Relaxed structures: La3Al2GaO9

In La3Al2GaO9, every La atom was replaced by Y or In. Each began in the structure of La3Al2GaO9, and the atoms and the lattice relaxed within its symmetry.

In3Al2GaO9 (P-3m1), held on the lattice of La3Al2GaO9, relaxed in PBE (VASP):
{"group": "P-3m1", "cell": {"a": 5.436, "c": 6.661}, "sites": [["Al", "2d", "1/3", "2/3", 0.6778], ["Ga", "1a", 0, 0, 0], ["In", "1b", 0, 0, 0.5], ["In", "2d", "1/3", "2/3", 0.2342], ["O", "3f", 0, 0.5, 0.5], ["O", "6i", 0.1619, 0.3238, 0.812]]}
